Relaxed structures: Se

The crystal structure of Se at 1 GPa was changed from P3221 to C2/m, P3121 or R-3m. The composition was held, and the atoms and the lattice relaxed at 1 GPa within each structure's symmetry.

Se (C2/m), at 1 GPa, relaxed in PBE+D3(BJ) (GPAW):
{"group": "C2/m", "cell": {"a": 6.666, "b": 3.765, "c": 5.169, "beta": 91.03}, "sites": [["Se", "2a", 0, 0, 0], ["Se", "4i", 0.1896, 0.5, 0.6608]]}

Se (P3121), at 1 GPa, relaxed in PBE+D3(BJ) (GPAW):
{"group": "P3_121", "cell": {"a": 3.965, "c": 5.144}, "sites": [["Se", "3a", 0, 0.2553, "2/3"]]}

Se (R-3m), at 1 GPa, relaxed in PBE+D3(BJ) (GPAW):
{"group": "R-3m", "cell": {"a": 3.927, "c": 4.814}, "sites": [["Se", "3b", 0, 0, 0.5]]}
